Relaxed structures: MoRu

Biaxial strain was applied to MoRu in the (0001) plane. Positive strain is tensile. The atoms and the rest of the lattice relaxed, so that the only stress is the imposed one.

MoRu (P-6m2), -1.2% biaxial strain in the (0001) plane, relaxed in PBEsol (VASP):
{"group": "P-6m2", "cell": {"a": 2.707, "c": 4.433}, "sites": [["Mo", "1e", "2/3", "1/3", 0], ["Ru", "1d", "1/3", "2/3", 0.5]]}

MoRu (P-6m2), -1.2% biaxial strain in the (0001) plane, relaxed in PBE (CP2K):
{"group": "P-6m2", "cell": {"a": 2.743, "c": 4.489}, "sites": [["Mo", "1e", "2/3", "1/3", 0], ["Ru", "1d", "1/3", "2/3", 0.5]]}

MoRu (P-6m2), -2.4% biaxial strain in the (0001) plane, relaxed in PBEsol (VASP):
{"group": "P-6m2", "cell": {"a": 2.674, "c": 4.466}, "sites": [["Mo", "1e", "2/3", "1/3", 0], ["Ru", "1d", "1/3", "2/3", 0.5]]}

MoRu (P-6m2), -2.4% biaxial strain in the (0001) plane, relaxed in PBE (CP2K):
{"group": "P-6m2", "cell": {"a": 2.71, "c": 4.522}, "sites": [["Mo", "1e", "2/3", "1/3", 0], ["Ru", "1d", "1/3", "2/3", 0.5]]}

MoRu (P-6m2), -3.6% biaxial strain in the (0001) plane, relaxed in PBEsol (VASP):
{"group": "P-6m2", "cell": {"a": 2.641, "c": 4.498}, "sites": [["Mo", "1e", "2/3", "1/3", 0], ["Ru", "1d", "1/3", "2/3", 0.5]]}

MoRu (P-6m2), -3.6% biaxial strain in the (0001) plane, relaxed in r2SCAN (GPAW):
{"group": "P-6m2", "cell": {"a": 2.656, "c": 4.526}, "sites": [["Mo", "1e", "2/3", "1/3", 0], ["Ru", "1d", "1/3", "2/3", 0.5]]}

MoRu (P-6m2), -3.6% biaxial strain in the (0001) plane, relaxed in PBE (CP2K):
{"group": "P-6m2", "cell": {"a": 2.676, "c": 4.554}, "sites": [["Mo", "1e", "2/3", "1/3", 0], ["Ru", "1d", "1/3", "2/3", 0.5]]}

MoRu (P-6m2), -3.6% biaxial strain in the (0001) plane, other dimensions held, relaxed in PBEsol (VASP):
{"group": "P-6m2", "cell": {"a": 2.641, "c": 4.403}, "sites": [["Mo", "1e", "2/3", "1/3", 0], ["Ru", "1d", "1/3", "2/3", 0.5]]}

MoRu (P-6m2), -3.6% biaxial strain in the (0001) plane, other dimensions held, relaxed in PBE (CP2K):
{"group": "P-6m2", "cell": {"a": 2.676, "c": 4.457}, "sites": [["Mo", "1e", "2/3", "1/3", 0], ["Ru", "1d", "1/3", "2/3", 0.5]]}
